Relaxed structures: InAl4BAs6

In InAl4BAs6, every In atom was replaced by Ga or Sb. Each began in the structure of InAl4BAs6, and the atoms and the lattice relaxed within its symmetry.

InAl4BAs6 (P3m1), relaxed in PBEsol (VASP):
{"group": "P3m1", "cell": {"a": 3.967, "c": 19.592}, "sites": [["Al", "1a", 0, 0, 0.3302], ["Al", "1b", "1/3", "2/3", 0.4989], ["Al", "1b", "1/3", "2/3", 0.9932], ["Al", "1c", "2/3", "1/3", 0.1616], ["As", "1a", 0, 0, 0.2051], ["As", "1a", 0, 0, 0.7311], ["As", "1b", "1/3", "2/3", 0.3737], ["As", "1b", "1/3", "2/3", 0.8671], ["As", "1c", "2/3", "1/3", 0.0364], ["As", "1c", "2/3", "1/3", 0.5418], ["B", "1a", 0, 0, 0.8359], ["In", "1c", "2/3", "1/3", 0.675]]}

InAl4BAs6 (P3m1), relaxed in OFR2 (VASP):
{"group": "P3m1", "cell": {"a": 3.963, "c": 19.541}, "sites": [["Al", "1a", 0, 0, 0.3301], ["Al", "1b", "1/3", "2/3", 0.4986], ["Al", "1b", "1/3", "2/3", 0.9938], ["Al", "1c", "2/3", "1/3", 0.1618], ["As", "1a", 0, 0, 0.205], ["As", "1a", 0, 0, 0.7306], ["As", "1b", "1/3", "2/3", 0.3734], ["As", "1b", "1/3", "2/3", 0.8679], ["As", "1c", "2/3", "1/3", 0.0367], ["As", "1c", "2/3", "1/3", 0.5413], ["B", "1a", 0, 0, 0.8361], ["In", "1c", "2/3", "1/3", 0.6747]]}

InAl4BAs6 (P3m1), relaxed in revPBE0 (VASP):
{"group": "P3m1", "cell": {"a": 3.976, "c": 19.655}, "sites": [["Al", "1a", 0, 0, 0.3303], ["Al", "1b", "1/3", "2/3", 0.4988], ["Al", "1b", "1/3", "2/3", 0.9938], ["Al", "1c", "2/3", "1/3", 0.162], ["As", "1a", 0, 0, 0.2052], ["As", "1a", 0, 0, 0.7302], ["As", "1b", "1/3", "2/3", 0.3736], ["As", "1b", "1/3", "2/3", 0.868], ["As", "1c", "2/3", "1/3", 0.0368], ["As", "1c", "2/3", "1/3", 0.5415], ["B", "1a", 0, 0, 0.8348], ["In", "1c", "2/3", "1/3", 0.6752]]}

GaAl4BAs6 (P3m1), relaxed in PBEsol (VASP):
{"group": "P3m1", "cell": {"a": 3.916, "c": 19.305}, "sites": [["Al", "1a", 0, 0, 0.3336], ["Al", "1b", "1/3", "2/3", 0.506], ["Al", "1b", "1/3", "2/3", 0.9891], ["Al", "1c", "2/3", "1/3", 0.1613], ["As", "1a", 0, 0, 0.2066], ["As", "1a", 0, 0, 0.7219], ["As", "1b", "1/3", "2/3", 0.379], ["As", "1b", "1/3", "2/3", 0.8612], ["As", "1c", "2/3", "1/3", 0.0343], ["As", "1c", "2/3", "1/3", 0.551], ["B", "1a", 0, 0, 0.8288], ["Ga", "1c", "2/3", "1/3", 0.6774]]}

GaAl4BAs6 (P3m1), relaxed in revPBE0 (VASP):
{"group": "P3m1", "cell": {"a": 3.926, "c": 19.368}, "sites": [["Al", "1a", 0, 0, 0.3335], ["Al", "1b", "1/3", "2/3", 0.5056], ["Al", "1b", "1/3", "2/3", 0.9897], ["Al", "1c", "2/3", "1/3", 0.1615], ["As", "1a", 0, 0, 0.2066], ["As", "1a", 0, 0, 0.7219], ["As", "1b", "1/3", "2/3", 0.3786], ["As", "1b", "1/3", "2/3", 0.8619], ["As", "1c", "2/3", "1/3", 0.0346], ["As", "1c", "2/3", "1/3", 0.5503], ["B", "1a", 0, 0, 0.8288], ["Ga", "1c", "2/3", "1/3", 0.6771]]}

SbAl4BAs6 (P3m1), unstable to distortion according to a learned potential, relaxed in PBEsol (VASP):
{"group": "P3m1", "cell": {"a": 3.867, "c": 21.047}, "sites": [["Al", "1a", 0, 0, 0.318], ["Al", "1b", "1/3", "2/3", 0.4781], ["Al", "1b", "1/3", "2/3", 0.9991], ["Al", "1c", "2/3", "1/3", 0.1585], ["As", "1a", 0, 0, 0.2006], ["As", "1a", 0, 0, 0.7536], ["As", "1b", "1/3", "2/3", 0.3607], ["As", "1b", "1/3", "2/3", 0.8808], ["As", "1c", "2/3", "1/3", 0.0411], ["As", "1c", "2/3", "1/3", 0.5268], ["B", "1a", 0, 0, 0.8525], ["Sb", "1c", "2/3", "1/3", 0.6802]]}

SbAl4BAs6 (P3m1), unstable to distortion according to a learned potential, relaxed in OFR2 (VASP):
{"group": "P3m1", "cell": {"a": 3.883, "c": 20.812}, "sites": [["Al", "1a", 0, 0, 0.3199], ["Al", "1b", "1/3", "2/3", 0.4804], ["Al", "1b", "1/3", "2/3", 0.9997], ["Al", "1c", "2/3", "1/3", 0.1598], ["As", "1a", 0, 0, 0.2013], ["As", "1a", 0, 0, 0.7511], ["As", "1b", "1/3", "2/3", 0.3616], ["As", "1b", "1/3", "2/3", 0.8805], ["As", "1c", "2/3", "1/3", 0.0412], ["As", "1c", "2/3", "1/3", 0.5256], ["B", "1a", 0, 0, 0.8515], ["Sb", "1c", "2/3", "1/3", 0.6774]]}
